Relaxed structures: CmPd3

Films of CmPd3 with (111) faces were cut to different thicknesses. Each has the bulk's composition, and bare surfaces. The in-plane lattice was held at the bulk's, and all atoms relaxed.

CmPd3 (Pm-3m), spin-polarized, not the ground state, relaxed in PBEsol:
{"group": "Pm-3m", "cell": {"a": 4.089}, "sites": [["Cm", "1a", 0, 0, 0], ["Pd", "3c", 0, 0.5, 0.5]]}

The (111) surface of CmPd3 (Pm-3m), 4.7 Å film, spin-polarized, not the ground state, relaxed in PBEsol:
8
Lattice="5.7823 0 0 -2.8912 5.0076 0 0 0 15.3598" pbc="T T F"
Cm 2.891 1.669 6.356
Pd 0 1.706 6.613
Pd -1.413 4.154 6.613
Pd 1.413 4.154 6.613
Pd 1.478 0.853 8.747
Pd 4.304 0.853 8.747
Pd 2.891 3.301 8.747
Cm 0 3.338 9.004

The (111) surface of CmPd3 (Pm-3m), 7.1 Å film, spin-polarized, not the ground state, relaxed in PBEsol:
12
Lattice="5.7823 0 0 -2.8912 5.0076 0 0 0 17.7196" pbc="T T F"
Cm 2.891 1.669 6.418
Pd 0 1.642 6.587
Pd -1.469 4.187 6.587
Pd 1.469 4.187 6.587
Pd 1.446 0.835 8.86
Pd 4.337 0.835 8.86
Cm 0 3.338 8.86
Pd 2.891 3.338 8.86
Pd 2.891 0.027 11.133
Pd 1.469 2.49 11.133
Pd 4.313 2.49 11.133
Cm 0 0 11.302

The (111) surface of CmPd3 (Pm-3m), 9.4 Å film, spin-polarized, not the ground state, relaxed in PBEsol:
16
Lattice="5.7823 0 0 -2.8912 5.0076 0 0 0 20.0795" pbc="T T F"
Cm 2.891 1.669 6.406
Pd 0 1.645 6.599
Pd -1.467 4.185 6.599
Pd 1.467 4.185 6.599
Pd 1.476 0.852 8.845
Pd 4.307 0.852 8.845
Pd 2.891 3.304 8.845
Cm 0 3.338 8.887
Cm 0 0 11.193
Pd 2.891 0.035 11.235
Pd 1.476 2.486 11.235
Pd 4.307 2.486 11.235
Pd 0 1.694 13.481
Pd -1.424 4.161 13.481
Pd 1.424 4.161 13.481
Cm 2.891 1.669 13.673
